Trigonal BaMgAu2 from first principles

The starting structure is a calculated one from the Alexandria database (agm003191283).

We optimised the atoms and lattice with plane-wave r2SCAN in our DFT code, keeping the symmetry. For comparison we relaxed it with the hybrid HSE06 (our DFT code).

Computing times, on virtual CPUs of a shared Intel Xeon server
Method | k-points | One run
r2SCAN (our DFT code) | 10×10×10 | 91 s on 1 CPU
r2SCAN+SOC (our DFT code) | 10×10×10 | 1.9 min on 2 CPUs
HSE12s (our DFT code) | 8×8×8 | 60 s on 6 CPUs
HSE06 (our DFT code) | 8×8×8 | 74 s on 6 CPUs
One run is the wall time to compute the 4-atom cell from scratch, at fixed geometry with those k-points, plus any analysis of its bands, orbitals and charges, which differs between methods.

The plasma energy is the unscreened one, from the bands' slopes on the Fermi surface, which was sampled on a fine grid of its own, and not on the k-mesh. It is not the plasmon's energy, which is shifted by transitions between bands. Among metals that have been measured, Drude fits to optical data mostly come within 10% of such values for simple and noble metals. They are up to about 40% lower for transition metals and their compounds, and lower still for strongly correlated ones. The mean over directions is a root mean square, and can be far from the value in any one direction: here the values in the basal plane and along c differ by a factor of up to 1.6. Spin-orbit coupling can matter with Au: in tests on metals with 5d elements, it lowered the plasma energy by 5% typically and 17% at most. The resistivity is only the part that phonons cause in a perfect, ordered crystal, by the Boltzmann equation with harmonic phonons and no thermal expansion. In tests, half of 74 compounds measured 1.1 to 2 times r2SCAN's value, or 1.2 to 2.1 times PBEsol's, in part from their defects. A quarter measured more, carbides often several times as much, and a few about a third less than was computed. Spin-orbit coupling is left out, and can matter with Au: in tests with Ta, W, Re, Ir and Pt, leaving it out put the resistivity 4 to 36% low. The mean over directions is the inverse of the mean conductivity, and is near a polycrystal's value. HSE06 tends to make a metal's bands too wide and its moments too large, so a GGA is often nearer to measurement.

Formation energy (eV/atom): r2SCAN gives −0.709, HSE06 gives −0.650
Volume per atom (Å³): r2SCAN gives 26.96, HSE06 gives 27.41
Resistivity from phonons at 300 K (mean over directions), in μΩ cm: r2SCAN gives 17.0
Drude plasma energy (mean over directions), in eV: r2SCAN gives 4.88

It has no band gap in r2SCAN. It has none in HSE12s or HSE06 either. Local-orbital LDA in the program SIESTA disagrees on the volume per atom, giving 25.02 Å³.

At 0 K, r2SCAN finds no imaginary vibration in a supercell of 256 atoms.

The crystal is trigonal (R-3m). Its primitive cell in fractional coordinates:
a, b, c = 4.716, 4.716, 6.227 Å; α, β, γ = 90°, 112.25°, 120°
Mg 0 0.5 0.5
Ba 0 0 0
Au 0.4047 0.2024 0.6071
Au 0.5953 0.7976 0.3929